Relaxed structures: Ti5Ge3

A uniaxial stress strained Ti5Ge3 along [1-100]. Positive strain is tensile. The atoms and the rest of the lattice relaxed, so that the only stress is the imposed one.

Ti5Ge3 (P63/mcm), -1% uniaxial strain along [1-100], relaxed in PBEsol:
{"group": "Cmcm", "cell": {"a": 12.858, "b": 7.531, "c": 5.153}, "sites": [["Ge", "4c", 0, 0.3889, 0.25], ["Ge", "8g", 0.1952, 0.1957, 0.75], ["Ti", "4c", 0, 0.2535, 0.75], ["Ti", "8e", 0.1671, 0.5, 0], ["Ti", "8g", 0.1243, 0.1233, 0.25]]}

Ti5Ge3 (P63/mcm), -2% uniaxial strain along [1-100], relaxed in PBEsol:
{"group": "Cmcm", "cell": {"a": 12.729, "b": 7.563, "c": 5.16}, "sites": [["Ge", "4c", 0, 0.3878, 0.25], ["Ge", "8g", 0.1955, 0.1965, 0.75], ["Ti", "4c", 0, 0.2568, 0.75], ["Ti", "8e", 0.1674, 0.5, 0], ["Ti", "8g", 0.1235, 0.1216, 0.25]]}

Ti5Ge3 (P63/mcm), -3% uniaxial strain along [1-100], relaxed in PBEsol:
{"group": "Cmcm", "cell": {"a": 12.599, "b": 7.596, "c": 5.167}, "sites": [["Ge", "4c", 0, 0.3867, 0.25], ["Ge", "8g", 0.1958, 0.1972, 0.75], ["Ti", "4c", 0, 0.2601, 0.75], ["Ti", "8e", 0.1678, 0.5, 0], ["Ti", "8g", 0.1227, 0.1198, 0.25]]}

Ti5Ge3 (P63/mcm), -3% uniaxial strain along [1-100], other dimensions held, relaxed in PBEsol:
{"group": "Cmcm", "cell": {"a": 12.599, "b": 7.499, "c": 5.146}, "sites": [["Ge", "4c", 0, 0.3882, 0.25], ["Ge", "8g", 0.1959, 0.1969, 0.75], ["Ti", "4c", 0, 0.2564, 0.75], ["Ti", "8e", 0.1675, 0.5, 0], ["Ti", "8g", 0.1229, 0.1208, 0.25]]}
